Relaxed structures: RbMgCl3

One point defect at a time was put into RbMgCl3: Mg vacancy; Rb vacancy (site 2 of 2). The perfect cell has 40 atoms. Its lattice was held, and the atoms relaxed.

RbMgCl3 (P63/mmc), relaxed in r2SCAN:
{"group": "P6_3/mmc", "cell": {"a": 7.104, "c": 11.857}, "sites": [["Cl", "6g", 0, 0.5, 0], ["Cl", "6h", 0.1743, 0.3487, 0.75], ["Mg", "4f", "1/3", "2/3", 0.6181], ["Rb", "2a", 0, 0, 0], ["Rb", "2c", "1/3", "2/3", 0.25]]}

RbMgCl3 (P63/mmc), relaxed in PBEsol:
{"group": "P6_3/mmc", "cell": {"a": 7.053, "c": 11.813}, "sites": [["Cl", "6g", 0, 0.5, 0], ["Cl", "6h", 0.1735, 0.3469, 0.25], ["Mg", "4f", "1/3", "2/3", 0.1186], ["Rb", "2a", 0, 0, 0], ["Rb", "2d", "1/3", "2/3", 0.75]]}

A neutral Mg vacancy in RbMgCl3 (P63/mmc), 40-atom cell, spin-polarized, relaxed in r2SCAN:
39
Lattice="7.1041 0 0 -3.552 6.1523 0 0 0 23.7134" pbc="T T T"
Rb 0 0 0.022
Mg 3.552 2.051 1.379
Cl 1.854 1.071 2.929
Cl 5.25 1.071 2.929
Cl 3.552 4.011 2.929
Rb 0 4.102 3.053
Mg 3.552 2.051 4.516
Cl 3.552 0.063 5.945
Cl 1.831 3.045 5.945
Cl 5.274 3.045 5.945
Rb 0 0 6.076
Rb 3.552 2.051 8.851
Cl 0 2.066 8.973
Cl -1.763 5.119 8.973
Cl 1.763 5.119 8.973
Mg 0 4.102 10.354
Rb 0 0 11.94
Cl -1.768 3.081 11.852
Cl 1.768 3.081 11.852
Cl 0 6.143 11.852
Mg 3.552 2.051 13.225
Cl 1.859 1.073 14.806
Cl 5.245 1.073 14.806
Cl 3.552 4.006 14.806
Rb 0 4.102 14.797
Mg 3.552 2.051 16.37
Rb 0 0 17.785
Cl 3.552 0 17.766
Cl -1.776 3.076 17.766
Cl 1.776 3.076 17.766
Mg 0 4.102 19.169
Cl 0 2.145 20.729
Rb 3.552 2.051 20.744
Cl -1.694 5.08 20.729
Cl 1.694 5.08 20.729
Mg 0 4.102 22.301
Cl 3.552 0.001 23.689
Cl -1.776 3.076 23.689
Cl 1.777 3.076 23.689

A neutral Mg vacancy in RbMgCl3 (P63/mmc), 40-atom cell, spin-polarized, relaxed in PBEsol:
39
Lattice="7.0525 0 0 -3.5263 6.1077 0 0 0 23.6252" pbc="T T T"
Rb 0 0 0.065
Mg 3.526 2.036 1.387
Cl 1.834 1.059 2.924
Cl 5.219 1.059 2.924
Cl 3.526 3.99 2.924
Rb 0 4.072 3.093
Mg 3.526 2.036 4.516
Cl 3.526 0.052 5.933
Cl 1.808 3.028 5.933
Cl 5.245 3.028 5.933
Rb 0 0 6.114
Rb 3.526 2.036 8.795
Cl 0 2.031 8.94
Cl -1.768 5.092 8.94
Cl 1.768 5.092 8.94
Mg 0 4.072 10.283
Rb 0 0 11.831
Cl -1.752 3.06 11.798
Cl 1.752 3.06 11.798
Cl 0 6.095 11.798
Mg 3.526 2.036 13.169
Cl 1.837 1.06 14.74
Cl 5.216 1.06 14.74
Cl 3.526 3.987 14.74
Rb 0 4.072 14.727
Mg 3.526 2.036 16.293
Rb 0 0 17.717
Cl 3.526 0 17.694
Cl -1.763 3.054 17.694
Cl 1.763 3.054 17.694
Mg 0 4.072 19.1
Cl 0 2.12 20.65
Cl -1.69 5.048 20.65
Cl 1.69 5.048 20.65
Rb 3.526 2.036 20.674
Mg 0 4.072 22.213
Cl 3.526 0.002 23.603
Cl 1.765 3.053 23.603
Cl 5.288 3.053 23.603

A neutral Rb vacancy (site 2 of 2) in RbMgCl3 (P63/mmc), 40-atom cell, spin-polarized, relaxed in r2SCAN:
{"group": "P-6m2", "cell": {"a": 7.104, "c": 23.713}, "sites": [["Cl", "3j", 0.019, 0.5095, 0], ["Cl", "3k", 0.0154, 0.5077, 0.5], ["Cl", "6n", 0.1665, 0.3331, 0.3751], ["Cl", "6n", 0.1689, 0.3378, 0.1268], ["Cl", "6n", 0.3177, 0.1589, 0.2502], ["Mg", "2g", 0, 0, 0.1825], ["Mg", "2g", 0, 0, 0.3155], ["Mg", "2h", "1/3", "2/3", 0.0672], ["Mg", "2h", "1/3", "2/3", 0.4339], ["Rb", "1b", 0, 0, 0.5], ["Rb", "2h", "1/3", "2/3", 0.249], ["Rb", "2i", "2/3", "1/3", 0.1202], ["Rb", "2i", "2/3", "1/3", 0.3738]]}

A neutral Rb vacancy (site 2 of 2) in RbMgCl3 (P63/mmc), 40-atom cell, spin-polarized, relaxed in PBEsol:
{"group": "P-6m2", "cell": {"a": 7.053, "c": 23.625}, "sites": [["Cl", "3j", 0.0169, 0.5085, 0], ["Cl", "3k", 0.0136, 0.5068, 0.5], ["Cl", "6n", 0.1666, 0.3332, 0.3752], ["Cl", "6n", 0.1694, 0.3388, 0.1273], ["Cl", "6n", 0.3193, 0.1597, 0.2504], ["Mg", "2g", 0, 0, 0.183], ["Mg", "2g", 0, 0, 0.3155], ["Mg", "2h", "1/3", "2/3", 0.0664], ["Mg", "2h", "1/3", "2/3", 0.4343], ["Rb", "1b", 0, 0, 0.5], ["Rb", "2h", "1/3", "2/3", 0.2487], ["Rb", "2i", "2/3", "1/3", 0.1171], ["Rb", "2i", "2/3", "1/3", 0.3731]]}
